Relaxed structures: W3MoS7Se

One point defect at a time was put into W3MoS7Se: S vacancy (site 4 of 7); Mo vacancy; Se interstitial. The perfect cell has 48 atoms. Its lattice was held, and the atoms relaxed.

W3MoS7Se (P3m1), relaxed in PBE+D3(BJ):
{"group": "P3m1", "cell": {"a": 3.168, "c": 24.409}, "sites": [["Mo", "1b", "1/3", "2/3", 0.3776], ["S", "1b", "1/3", "2/3", 0.0573], ["S", "1b", "1/3", "2/3", 0.5609], ["S", "1b", "1/3", "2/3", 0.6896], ["S", "1c", "2/3", "1/3", 0.3137], ["S", "1c", "2/3", "1/3", 0.4415], ["S", "1c", "2/3", "1/3", 0.8093], ["S", "1c", "2/3", "1/3", 0.9379], ["Se", "1b", "1/3", "2/3", 0.1923], ["W", "1b", "1/3", "2/3", 0.8736], ["W", "1c", "2/3", "1/3", 0.1212], ["W", "1c", "2/3", "1/3", 0.6252]]}

A neutral S vacancy (site 4 of 7) in W3MoS7Se (P3m1), 48-atom cell, relaxed in PBE+D3(BJ):
{"group": "P3m1", "cell": {"a": 6.336, "c": 24.409}, "sites": [["Mo", "1b", "1/3", "2/3", 0.6223], ["Mo", "3d", 0.3333, "1/6", 0.6223], ["S", "1a", 0, 0, 0.0619], ["S", "1a", 0, 0, 0.5583], ["S", "1a", 0, 0, 0.6861], ["S", "1b", "1/3", "2/3", 0.3101], ["S", "1b", "1/3", "2/3", 0.4387], ["S", "1b", "1/3", "2/3", 0.9428], ["S", "3d", 0, 0.5, 0.5584], ["S", "3d", 0.0017, 0.5008, 0.1909], ["S", "3d", 0.3327, 0.1664, 0.3101], ["S", "3d", 0.3333, 0.1667, 0.9427], ["S", "3d", 0.3335, 0.1668, 0.4387], ["S", "3d", 0.5, 0, 0.6861], ["S", "3d", 0.503, 0.006, 0.0633], ["Se", "1b", "1/3", "2/3", 0.8077], ["Se", "3d", 0.3333, 0.1667, 0.8077], ["W", "1a", 0, 0, 0.3745], ["W", "1a", 0, 0, 0.8789], ["W", "1b", "1/3", "2/3", 0.127], ["W", "3d", 0.3243, 0.1622, 0.1269], ["W", "3d", 0.5, 0, 0.3744], ["W", "3d", 0.5, 0, 0.8789]]}

A neutral Mo vacancy in W3MoS7Se (P3m1), 48-atom cell, spin-polarized, relaxed in PBE+D3(BJ):
{"group": "P3m1", "cell": {"a": 6.336, "c": 24.409}, "sites": [["Mo", "3d", 0.006, 0.503, 0.6227], ["S", "1a", 0, 0, 0.3108], ["S", "1a", 0, 0, 0.4394], ["S", "1a", 0, 0, 0.9423], ["S", "1c", "2/3", "1/3", 0.0618], ["S", "1c", "2/3", "1/3", 0.1904], ["S", "1c", "2/3", "1/3", 0.5595], ["S", "1c", "2/3", "1/3", 0.6859], ["S", "3d", 0, 0.5, 0.4394], ["S", "3d", 0.0001, 0.5, 0.3108], ["S", "3d", 0.0001, 0.5, 0.9423], ["S", "3d", 0.1667, 0.3333, 0.0618], ["S", "3d", 0.1667, 0.3333, 0.1904], ["S", "3d", 0.1673, 0.3347, 0.5599], ["S", "3d", 0.1675, 0.335, 0.6858], ["Se", "1a", 0, 0, 0.8073], ["Se", "3d", 0.5, 0, 0.8073], ["W", "1a", 0, 0, 0.1261], ["W", "1c", "2/3", "1/3", 0.375], ["W", "1c", "2/3", "1/3", 0.8787], ["W", "3d", 0.1666, 0.3333, 0.8786], ["W", "3d", 0.1667, 0.3333, 0.3751], ["W", "3d", 0.5, 0, 0.1261]]}

A neutral Se interstitial in W3MoS7Se (P3m1), 48-atom cell, relaxed in PBE+D3(BJ):
49
Lattice="6.3361 0 0 -3.1681 5.4872 0 0 0 24.4092" pbc="T T T"
S 1.987 0.681 1.668
S 5.155 0.68 1.667
S 0.404 3.423 1.671
S 3.57 3.423 1.668
W 0.403 1.594 3.221
W 3.571 1.595 3.219
W -1.181 4.338 3.22
W 1.987 4.339 3.221
S 1.987 0.68 4.778
S 5.154 0.68 4.778
S 0.403 3.424 4.779
S 3.571 3.423 4.778
S 0.397 1.599 7.395
S 3.565 1.598 7.395
S -1.187 4.342 7.395
S 1.98 4.342 7.395
W 1.98 0.684 8.953
W 5.149 0.684 8.952
W 0.397 3.427 8.954
W 3.565 3.428 8.953
S 0.396 1.598 10.51
S 3.564 1.598 10.508
S -1.188 4.342 10.511
S 1.981 4.342 10.51
S 1.997 0.689 13.117
S 5.132 0.693 13.115
S 0.4 3.425 13.123
S 3.568 3.41 13.117
Mo 0.397 1.565 14.652
Mo 3.563 1.599 14.699
Mo -1.209 4.354 14.656
Mo 2.01 4.358 14.652
S 0.401 3.425 16.102
S 1.965 0.676 16.247
S 5.159 0.678 16.249
S 3.564 3.444 16.247
Se 1.08 3.033 18.147
Se -1.199 2.493 20.246
Se -2.766 5.253 20.218
Se 0.408 5.276 20.246
Se 2.018 2.491 20.369
W 0.379 1.581 21.992
W 3.596 1.58 22.03
W -1.179 4.337 21.968
W 1.987 4.366 21.992
S -1.17 2.523 23.543
S 1.976 2.515 23.527
S -2.755 5.247 23.528
S 0.396 5.235 23.543
